Relaxed structures: YAlO3

In YAlO3, every Y atom was replaced by Sc or Lu. Each began in the structure of YAlO3, and the atoms and the lattice relaxed within its symmetry.

YAlO3 (Pmc21), relaxed in PBEsol (our DFT code):
{"group": "Pmc2_1", "cell": {"a": 3.474, "b": 5.669, "c": 5.509}, "sites": [["Al", "2b", 0.5, 0.3107, 0.5476], ["O", "2a", 0, 0.2361, 0.5966], ["O", "2b", 0.5, 0.0823, 0.2919], ["O", "2b", 0.5, 0.4118, 0.891], ["Y", "2a", 0, 0.1615, 0.0028]]}

YAlO3 (Pmc21), relaxed in LDA (Quantum ESPRESSO):
{"group": "Pmc2_1", "cell": {"a": 3.476, "b": 5.576, "c": 5.426}, "sites": [["Al", "2b", 0.5, 0.3061, 0.5494], ["O", "2a", 0, 0.2367, 0.5939], ["O", "2b", 0.5, 0.0769, 0.2911], ["O", "2b", 0.5, 0.4137, 0.8897], ["Y", "2a", 0, 0.1662, 0.0058]]}

YAlO3 (Pmc21), relaxed in r2SCAN+rVV10 (our DFT code):
{"group": "Pmc2_1", "cell": {"a": 3.493, "b": 5.635, "c": 5.483}, "sites": [["Al", "2b", 0.5, 0.308, 0.548], ["O", "2a", 0, 0.2385, 0.5945], ["O", "2b", 0.5, 0.0801, 0.2928], ["O", "2b", 0.5, 0.4151, 0.8885], ["Y", "2a", 0, 0.1665, 0.0061]]}

ScAlO3 (Pmc21), relaxed in PBEsol (our DFT code):
{"group": "Pmc2_1", "cell": {"a": 3.255, "b": 5.672, "c": 5.428}, "sites": [["Al", "2b", 0.5, 0.323, 0.5458], ["O", "2a", 0, 0.2164, 0.6108], ["O", "2b", 0.5, 0.1017, 0.2791], ["O", "2b", 0.5, 0.3945, 0.905], ["Sc", "2a", 0, 0.1386, 0.9891]]}

ScAlO3 (Pmc21), relaxed in LDA (Quantum ESPRESSO):
{"group": "Pmc2_1", "cell": {"a": 3.227, "b": 5.631, "c": 5.38}, "sites": [["Al", "2b", 0.5, 0.3235, 0.5458], ["O", "2a", 0, 0.216, 0.6109], ["O", "2b", 0.5, 0.1014, 0.2788], ["O", "2b", 0.5, 0.3936, 0.9052], ["Sc", "2a", 0, 0.138, 0.9892]]}

ScAlO3 (Pmc21), relaxed in r2SCAN+rVV10 (our DFT code):
{"group": "Pmc2_1", "cell": {"a": 3.252, "b": 5.668, "c": 5.429}, "sites": [["Al", "2b", 0.5, 0.3228, 0.5454], ["O", "2a", 0, 0.2178, 0.6105], ["O", "2b", 0.5, 0.1022, 0.2798], ["O", "2b", 0.5, 0.3963, 0.9046], ["Sc", "2a", 0, 0.1397, 0.9896]]}

LuAlO3 (Pmc21), relaxed in r2SCAN (our DFT code):
{"group": "Pmc2_1", "cell": {"a": 3.371, "b": 5.736, "c": 5.552}, "sites": [["Al", "2b", 0.5, 0.32, 0.544], ["Lu", "2a", 0, 0.1492, 0.995], ["O", "2a", 0, 0.2319, 0.6031], ["O", "2b", 0.5, 0.0947, 0.2893], ["O", "2b", 0.5, 0.4046, 0.8985]]}

LuAlO3 (Pmc21), relaxed in PBEsol (our DFT code):
{"group": "Pmc2_1", "cell": {"a": 3.374, "b": 5.724, "c": 5.537}, "sites": [["Al", "2b", 0.5, 0.3195, 0.5448], ["Lu", "2a", 0, 0.1486, 0.9949], ["O", "2a", 0, 0.2307, 0.603], ["O", "2b", 0.5, 0.0931, 0.2882], ["O", "2b", 0.5, 0.403, 0.899]]}

LuAlO3 (Pmc21), relaxed in r2SCAN+rVV10 (our DFT code):
{"group": "Pmc2_1", "cell": {"a": 3.373, "b": 5.712, "c": 5.526}, "sites": [["Al", "2b", 0.5, 0.3191, 0.5446], ["Lu", "2a", 0, 0.1502, 0.996], ["O", "2a", 0, 0.232, 0.6024], ["O", "2b", 0.5, 0.0933, 0.2889], ["O", "2b", 0.5, 0.4048, 0.898]]}

ScAlO3 (Pmc21), held on the lattice of YAlO3, relaxed in r2SCAN (our DFT code):
{"group": "Pmc2_1", "cell": {"a": 3.47, "b": 5.697, "c": 5.535}, "sites": [["Al", "2b", 0.5, 0.3198, 0.5493], ["O", "2a", 0, 0.2238, 0.6068], ["O", "2b", 0.5, 0.0908, 0.2961], ["O", "2b", 0.5, 0.3961, 0.9025], ["Sc", "2a", 0, 0.1349, 0.9752]]}

ScAlO3 (Pmc21), held on the lattice of YAlO3, relaxed in PBEsol (our DFT code):
{"group": "Pmc2_1", "cell": {"a": 3.474, "b": 5.669, "c": 5.509}, "sites": [["Al", "2b", 0.5, 0.3184, 0.5503], ["O", "2a", 0, 0.2223, 0.6064], ["O", "2b", 0.5, 0.0896, 0.2937], ["O", "2b", 0.5, 0.3943, 0.9031], ["Sc", "2a", 0, 0.1353, 0.9763]]}

ScAlO3 (Pmc21), held on the lattice of YAlO3, relaxed in r2SCAN+rVV10 (our DFT code):
{"group": "Pmc2_1", "cell": {"a": 3.495, "b": 5.631, "c": 5.481}, "sites": [["Al", "2b", 0.5, 0.3164, 0.5504], ["O", "2a", 0, 0.2242, 0.6056], ["O", "2b", 0.5, 0.0899, 0.2928], ["O", "2b", 0.5, 0.3964, 0.902], ["Sc", "2a", 0, 0.1392, 0.9791]]}
